Relaxed structures: Zr3Au2Al

In Zr3Au2Al, one Au atom in 8 was replaced by Li, Cu or Zn. All runs used one cell of 24 atoms, in which the atoms and the lattice relaxed.

Zr3Au2Al (Fd-3m), relaxed in r2SCAN+D3(BJ):
{"group": "Fd-3m", "origin": 2, "cell": {"a": 12.292}, "sites": [["Al", "16c", 0, 0, 0], ["Au", "32e", 0.0377, 0.0377, 0.2123], ["Zr", "48f", 0.0723, 0.375, 0.875]]}

Li substituting for Au in Zr3Au2Al (Fd-3m), 1 in 8, spin-polarized, relaxed in r2SCAN:
{"group": "R3m", "cell": {"a": 8.719, "c": 21.367}, "sites": [["Al", "3a", 0, 0, 0.6253], ["Al", "9b", 0.0019, 0.501, 0.1263], ["Au", "3a", 0, 0, 0.4125], ["Au", "9b", 0.102, 0.551, 0.3883], ["Au", "9b", 0.2161, 0.4321, 0.1972], ["Li", "3a", 0, 0, 0.8218], ["Zr", "9b", 0.0667, 0.5333, 0.984], ["Zr", "9b", 0.0732, 0.5366, 0.7332], ["Zr", "9b", 0.2005, 0.401, 0.8519], ["Zr", "9b", 0.2087, 0.4174, 0.5992]]}

Li substituting for Au in Zr3Au2Al (Fd-3m), 1 in 8, spin-polarized, relaxed in PBEsol:
{"group": "R3m", "cell": {"a": 8.649, "c": 21.156}, "sites": [["Al", "3a", 0, 0, 0.3747], ["Al", "9b", 0.1672, 0.3344, 0.2071], ["Au", "3a", 0, 0, 0.5872], ["Au", "9b", 0.1, 0.55, 0.1365], ["Au", "9b", 0.2179, 0.4358, 0.9447], ["Li", "3a", 0, 0, 0.177], ["Zr", "9b", 0.0691, 0.5345, 0.4812], ["Zr", "9b", 0.0828, 0.5414, 0.7338], ["Zr", "9b", 0.2004, 0.4008, 0.3498], ["Zr", "9b", 0.2034, 0.4068, 0.6006]]}

Li substituting for Au in Zr3Au2Al (Fd-3m), 1 in 8, spin-polarized, relaxed in r2SCAN+D3(BJ):
{"group": "R3m", "cell": {"a": 8.671, "c": 21.244}, "sites": [["Al", "3a", 0, 0, 0.6252], ["Al", "9b", 0.0013, 0.5006, 0.1263], ["Au", "3a", 0, 0, 0.4127], ["Au", "9b", 0.1025, 0.5513, 0.3884], ["Au", "9b", 0.2163, 0.4326, 0.1971], ["Li", "3a", 0, 0, 0.822], ["Zr", "9b", 0.0673, 0.5336, 0.9838], ["Zr", "9b", 0.0738, 0.5369, 0.7331], ["Zr", "9b", 0.2007, 0.4014, 0.8521], ["Zr", "9b", 0.209, 0.418, 0.5992]]}

Cu substituting for Au in Zr3Au2Al (Fd-3m), 1 in 8, relaxed in r2SCAN:
{"group": "R3m", "cell": {"a": 8.702, "c": 21.329}, "sites": [["Al", "3a", 0, 0, 0.3756], ["Al", "9b", 0.0043, 0.5021, 0.8739], ["Au", "3a", 0, 0, 0.5873], ["Au", "9b", 0.0988, 0.5494, 0.1373], ["Au", "9b", 0.218, 0.4361, 0.9455], ["Cu", "3a", 0, 0, 0.1662], ["Zr", "9b", 0.0647, 0.5324, 0.482], ["Zr", "9b", 0.0794, 0.5397, 0.734], ["Zr", "9b", 0.2009, 0.4019, 0.3501], ["Zr", "9b", 0.2027, 0.4055, 0.6008]]}

Cu substituting for Au in Zr3Au2Al (Fd-3m), 1 in 8, relaxed in PBEsol:
{"group": "R3m", "cell": {"a": 8.63, "c": 21.139}, "sites": [["Al", "3a", 0, 0, 0.6244], ["Al", "9b", 0.169, 0.338, 0.4594], ["Au", "3a", 0, 0, 0.4131], ["Au", "9b", 0.1029, 0.5514, 0.3878], ["Au", "9b", 0.2166, 0.4332, 0.1959], ["Cu", "3a", 0, 0, 0.834], ["Zr", "9b", 0.0696, 0.5348, 0.9829], ["Zr", "9b", 0.0726, 0.5363, 0.7324], ["Zr", "9b", 0.1997, 0.3995, 0.8515], ["Zr", "9b", 0.2065, 0.4129, 0.5996]]}

Cu substituting for Au in Zr3Au2Al (Fd-3m), 1 in 8, relaxed in r2SCAN+D3(BJ):
{"group": "R3m", "cell": {"a": 8.655, "c": 21.213}, "sites": [["Al", "3a", 0, 0, 0.3756], ["Al", "9b", 0.0044, 0.5022, 0.8739], ["Au", "3a", 0, 0, 0.5871], ["Au", "9b", 0.0992, 0.5496, 0.1373], ["Au", "9b", 0.2182, 0.4364, 0.9455], ["Cu", "3a", 0, 0, 0.1664], ["Zr", "9b", 0.0652, 0.5326, 0.4819], ["Zr", "9b", 0.08, 0.54, 0.7339], ["Zr", "9b", 0.2012, 0.4025, 0.3503], ["Zr", "9b", 0.203, 0.4061, 0.6009]]}

Zn substituting for Au in Zr3Au2Al (Fd-3m), 1 in 8, relaxed in r2SCAN:
{"group": "R3m", "cell": {"a": 8.708, "c": 21.406}, "sites": [["Al", "3a", 0, 0, 0.6245], ["Al", "9b", 0.0006, 0.5003, 0.1259], ["Au", "3a", 0, 0, 0.4125], ["Au", "9b", 0.1024, 0.5512, 0.3872], ["Au", "9b", 0.2159, 0.4317, 0.197], ["Zn", "3a", 0, 0, 0.8325], ["Zr", "9b", 0.0691, 0.5345, 0.9837], ["Zr", "9b", 0.0734, 0.5367, 0.7331], ["Zr", "9b", 0.1998, 0.3996, 0.8508], ["Zr", "9b", 0.2079, 0.4159, 0.599]]}

Zn substituting for Au in Zr3Au2Al (Fd-3m), 1 in 8, relaxed in PBEsol:
{"group": "R3m", "cell": {"a": 8.635, "c": 21.22}, "sites": [["Al", "3a", 0, 0, 0.6245], ["Al", "9b", 0.0003, 0.5001, 0.1258], ["Au", "3a", 0, 0, 0.4129], ["Au", "9b", 0.1027, 0.5514, 0.3872], ["Au", "9b", 0.2165, 0.433, 0.1968], ["Zn", "3a", 0, 0, 0.8328], ["Zr", "9b", 0.0701, 0.5351, 0.9834], ["Zr", "9b", 0.0739, 0.537, 0.733], ["Zr", "9b", 0.2005, 0.4011, 0.8509], ["Zr", "9b", 0.2078, 0.4156, 0.5994]]}

Zn substituting for Au in Zr3Au2Al (Fd-3m), 1 in 8, relaxed in r2SCAN+D3(BJ):
{"group": "R3m", "cell": {"a": 8.661, "c": 21.29}, "sites": [["Al", "3a", 0, 0, 0.3755], ["Al", "9b", 0.1668, 0.3336, 0.2074], ["Au", "3a", 0, 0, 0.5872], ["Au", "9b", 0.0989, 0.5494, 0.1364], ["Au", "9b", 0.2181, 0.4361, 0.9462], ["Zn", "3a", 0, 0, 0.1676], ["Zr", "9b", 0.0668, 0.5334, 0.4824], ["Zr", "9b", 0.0833, 0.5416, 0.7341], ["Zr", "9b", 0.2015, 0.4031, 0.3498], ["Zr", "9b", 0.2037, 0.4074, 0.6003]]}
